Relaxed structures: Ca2Al2O5

In Ca2Al2O5, one Al atom in 8 (4-fold site) was replaced by Ge or Pb. All runs used one cell of 36 atoms, in which the atoms and the lattice relaxed.

Ca2Al2O5 (Fmmm), relaxed in PBEsol:
{"group": "Fmmm", "cell": {"a": 7.442, "b": 7.616, "c": 14.383}, "sites": [["Al", "8d", 0.25, 0, 0.25], ["Al", "8g", 0.1775, 0, 0.5], ["Ca", "16m", 0, 0.2261, 0.1439], ["O", "8f", 0.25, 0.25, 0.25], ["O", "8h", 0, 0.1652, 0.5], ["O", "8i", 0, 0, 0.263], ["O", "16n", 0.216, 0, 0.1086]]}

Ca2Al2O5 (Fmmm), relaxed in r2SCAN+rVV10:
{"group": "Fmmm", "cell": {"a": 7.416, "b": 7.581, "c": 14.444}, "sites": [["Al", "8d", 0.25, 0, 0.25], ["Al", "8g", 0.1774, 0, 0.5], ["Ca", "16m", 0, 0.2277, 0.1438], ["O", "8f", 0.25, 0.25, 0.25], ["O", "8h", 0, 0.1652, 0.5], ["O", "8i", 0, 0, 0.262], ["O", "16n", 0.2185, 0, 0.1083]]}

Ge substituting for Al (4-fold site) in Ca2Al2O5 (Fmmm), 1 in 8, spin-polarized, relaxed in HSE06:
{"group": "Cmm2", "cell": {"a": 7.547, "b": 14.85, "c": 7.38}, "sites": [["Al", "2a", 0, 0, 0.6742], ["Al", "2b", 0, 0.5, 0.1782], ["Al", "2b", 0, 0.5, 0.8251], ["Al", "4e", 0, 0.256, 0.2515], ["Al", "4e", 0, 0.2595, 0.7507], ["Ca", "8f", 0.2251, 0.1438, 0.9994], ["Ca", "8f", 0.2382, 0.3553, 0.4985], ["Ge", "2a", 0, 0, 0.2987], ["O", "4c", 0.25, 0.25, 0.25], ["O", "4c", 0.25, 0.25, 0.7516], ["O", "4d", 0.1652, 0, 0.4924], ["O", "4d", 0.1672, 0.5, 0.0009], ["O", "4e", 0, 0.1054, 0.7767], ["O", "4e", 0, 0.1224, 0.238], ["O", "4e", 0, 0.2468, 0.5037], ["O", "4e", 0, 0.263, 0.9992], ["O", "4e", 0, 0.3927, 0.2783], ["O", "4e", 0, 0.3932, 0.7233]]}

Ge substituting for Al (4-fold site) in Ca2Al2O5 (Fmmm), 1 in 8, spin-polarized, relaxed in PBEsol:
{"group": "Cmm2", "cell": {"a": 7.54, "b": 14.761, "c": 7.397}, "sites": [["Al", "2a", 0, 0, 0.6793], ["Al", "2b", 0, 0.5, 0.1781], ["Al", "2b", 0, 0.5, 0.8218], ["Al", "4e", 0, 0.2554, 0.2509], ["Al", "4e", 0, 0.2555, 0.7505], ["Ca", "8f", 0.2271, 0.1442, 0.9994], ["Ca", "8f", 0.2347, 0.3554, 0.4995], ["Ge", "2a", 0, 0, 0.3014], ["O", "4c", 0.25, 0.25, 0.2501], ["O", "4c", 0.25, 0.25, 0.7511], ["O", "4d", 0.1672, 0, 0.4989], ["O", "4d", 0.1681, 0.5, 0.9997], ["O", "4e", 0, 0.1077, 0.7803], ["O", "4e", 0, 0.122, 0.2291], ["O", "4e", 0, 0.2437, 0.5026], ["O", "4e", 0, 0.264, 0.9991], ["O", "4e", 0, 0.392, 0.2803], ["O", "4e", 0, 0.3924, 0.7193]]}

Ge substituting for Al (4-fold site) in Ca2Al2O5 (Fmmm), 1 in 8, spin-polarized, relaxed in r2SCAN:
{"group": "Cmm2", "cell": {"a": 7.523, "b": 14.899, "c": 7.369}, "sites": [["Al", "2a", 0, 0, 0.674], ["Al", "2b", 0, 0.5, 0.1789], ["Al", "2b", 0, 0.5, 0.8244], ["Al", "4e", 0, 0.2565, 0.2516], ["Al", "4e", 0, 0.26, 0.7507], ["Ca", "8f", 0.2258, 0.1437, 0.9996], ["Ca", "8f", 0.24, 0.3553, 0.4985], ["Ge", "2a", 0, 0, 0.2967], ["O", "4c", 0.25, 0.25, 0.25], ["O", "4c", 0.25, 0.25, 0.7518], ["O", "4d", 0.1663, 0, 0.4919], ["O", "4d", 0.168, 0.5, 0.0009], ["O", "4e", 0, 0.1055, 0.7758], ["O", "4e", 0, 0.1229, 0.2396], ["O", "4e", 0, 0.2472, 0.5037], ["O", "4e", 0, 0.2629, 0.9994], ["O", "4e", 0, 0.3924, 0.2776], ["O", "4e", 0, 0.3931, 0.7239]]}

Ge substituting for Al (4-fold site) in Ca2Al2O5 (Fmmm), 1 in 8, spin-polarized, relaxed in r2SCAN+rVV10:
{"group": "Cmm2", "cell": {"a": 7.49, "b": 14.887, "c": 7.346}, "sites": [["Al", "2a", 0, 0, 0.6741], ["Al", "2b", 0, 0.5, 0.1796], ["Al", "2b", 0, 0.5, 0.8238], ["Al", "4e", 0, 0.2565, 0.2517], ["Al", "4e", 0, 0.2596, 0.7507], ["Ca", "8f", 0.2265, 0.1438, 0.9998], ["Ca", "8f", 0.2405, 0.3553, 0.4988], ["Ge", "2a", 0, 0, 0.2956], ["O", "4c", 0.25, 0.25, 0.25], ["O", "4c", 0.25, 0.25, 0.7519], ["O", "4d", 0.1671, 0, 0.4916], ["O", "4d", 0.1688, 0.5, 0.001], ["O", "4e", 0, 0.1059, 0.7752], ["O", "4e", 0, 0.1229, 0.2397], ["O", "4e", 0, 0.247, 0.5036], ["O", "4e", 0, 0.263, 0.9996], ["O", "4e", 0, 0.3923, 0.2776], ["O", "4e", 0, 0.3929, 0.7238]]}

Pb substituting for Al (4-fold site) in Ca2Al2O5 (Fmmm), 1 in 8, spin-polarized, relaxed in HSE06:
36
Lattice="7.5098 -0.0398 0 -0.0401 7.5928 0 0.02 -3.7964 7.3809" pbc="T T T"
O 3.853 1.139 0.009
O 7.439 2.526 0.009
Al 1.258 3.783 0.009
Al 6.112 3.785 0.009
O 7.465 5.036 0.009
O 4.145 6.066 0.009
Pb 2.191 7.215 0.009
Al 5.159 7.545 0.009
O 5.918 -0.001 1.623
O 5.382 3.718 1.606
O 2.058 3.764 1.577
O 1.576 0.285 1.866
Ca 7.41 1.784 2.147
Ca 3.675 2.011 2.107
Ca 3.798 5.45 2.158
Ca 7.424 5.834 2.17
O 7.449 3.779 3.472
O 3.751 -0.009 3.565
Al 1.825 3.826 3.648
O 1.83 5.735 3.574
Al 5.616 -0.03 3.703
O 5.6 1.873 3.725
Al 5.596 3.767 3.696
O 5.58 5.669 3.673
Al 1.845 0.03 3.75
O 1.85 1.938 3.824
O 3.731 3.787 3.833
O 7.469 -0.017 3.926
Ca 3.818 1.653 5.24
Ca 7.444 2.037 5.228
Ca 7.43 -2.012 5.251
Ca 3.695 -1.785 5.292
O 1.556 4.082 5.532
O 5.402 -0.079 5.792
O 2.078 -0.032 5.821
O 5.898 3.795 5.776

Pb substituting for Al (4-fold site) in Ca2Al2O5 (Fmmm), 1 in 8, spin-polarized, relaxed in PBEsol:
36
Lattice="7.5096 -0.0382 0 -0.0386 7.5643 0 0.0193 -3.7821 7.3587" pbc="T T T"
O 3.86 1.125 0.009
O 7.424 2.528 0.009
Al 1.257 3.781 0.009
Al 6.082 3.798 0.009
O 7.458 5.05 0.009
O 4.216 5.988 0.009
Pb 2.198 7.139 0.009
Al 5.183 7.507 0.009
O 5.931 0.006 1.635
O 5.364 3.697 1.619
O 2.072 3.759 1.58
O 1.557 0.285 1.863
Ca 7.401 1.782 2.133
Ca 3.673 1.994 2.095
Ca 3.801 5.438 2.158
Ca 7.428 5.824 2.172
O 7.451 3.769 3.444
O 3.746 -0.008 3.54
Al 1.825 3.813 3.626
O 1.83 5.713 3.573
Al 1.845 0.031 3.75
Al 5.614 -0.027 3.697
O 5.6 1.868 3.717
Al 5.595 3.755 3.679
O 5.581 5.65 3.66
O 1.849 1.931 3.803
O 3.726 3.774 3.836
O 7.47 -0.013 3.932
Ca 7.421 -2 5.243
Ca 3.82 1.656 5.218
Ca 7.448 2.042 5.204
Ca 3.692 -1.789 5.281
O 1.538 4.067 5.514
O 5.912 3.788 5.741
O 5.384 -0.085 5.757
O 2.091 -0.023 5.796

Pb substituting for Al (4-fold site) in Ca2Al2O5 (Fmmm), 1 in 8, spin-polarized, relaxed in r2SCAN:
36
Lattice="7.5028 -0.0395 0 -0.0398 7.5705 0 0.0199 -3.7852 7.4" pbc="T T T"
O 3.853 1.135 0.009
O 7.423 2.512 0.009
Al 1.255 3.765 0.009
Al 6.093 3.777 0.009
O 7.455 5.025 0.009
O 4.167 6.026 0.009
Pb 2.173 7.172 0.009
Al 5.161 7.52 0.009
O 5.911 -0.002 1.631
O 5.381 3.706 1.617
O 2.05 3.751 1.584
O 1.595 0.31 1.882
Ca 3.668 1.991 2.109
Ca 7.399 1.786 2.152
Ca 3.794 5.448 2.164
Ca 7.415 5.812 2.175
O 7.443 3.77 3.485
O 3.746 -0.01 3.581
O 1.827 5.72 3.576
Al 5.609 -0.029 3.718
O 5.595 1.868 3.735
Al 1.824 3.816 3.653
Al 5.589 3.756 3.699
O 5.575 5.653 3.682
Al 1.844 0.031 3.764
O 1.847 1.934 3.841
O 3.727 3.776 3.837
O 7.463 -0.016 3.933
Ca 7.435 2.026 5.242
Ca 7.419 -1.999 5.266
Ca 3.688 -1.794 5.308
Ca 3.814 1.663 5.254
O 1.575 4.095 5.535
O 5.401 -0.079 5.8
O 2.07 -0.034 5.833
O 5.891 3.784 5.787

Pb substituting for Al (4-fold site) in Ca2Al2O5 (Fmmm), 1 in 8, spin-polarized, relaxed in r2SCAN+rVV10:
36
Lattice="7.4759 -0.0362 0 -0.0366 7.5356 0 0.0183 -3.7678 7.3946" pbc="T T T"
O 3.836 1.129 0.009
O 7.396 2.5 0.009
Al 1.254 3.75 0.009
Al 6.063 3.768 0.009
O 7.425 5.014 0.009
O 4.17 5.984 0.009
Pb 2.166 7.125 0.009
Al 5.153 7.485 0.009
O 5.888 0.003 1.634
O 2.044 3.741 1.585
O 5.363 3.689 1.621
O 1.586 0.301 1.876
Ca 7.374 1.786 2.15
Ca 3.659 1.98 2.106
Ca 3.781 5.433 2.165
Ca 7.393 5.785 2.175
O 7.419 3.757 3.483
O 3.731 -0.008 3.574
O 1.823 5.694 3.581
Al 5.589 -0.026 3.714
O 5.575 1.862 3.732
Al 5.571 3.742 3.698
Al 1.82 3.8 3.651
O 5.557 5.63 3.68
Al 1.839 0.032 3.761
O 1.841 1.926 3.831
O 3.713 3.76 3.838
O 7.438 -0.011 3.93
Ca 3.8 1.665 5.247
Ca 7.412 2.017 5.237
Ca 7.392 -1.982 5.262
Ca 3.677 -1.788 5.306
O 1.568 4.069 5.536
O 5.381 -0.079 5.791
O 2.062 -0.027 5.827
O 5.87 3.771 5.778
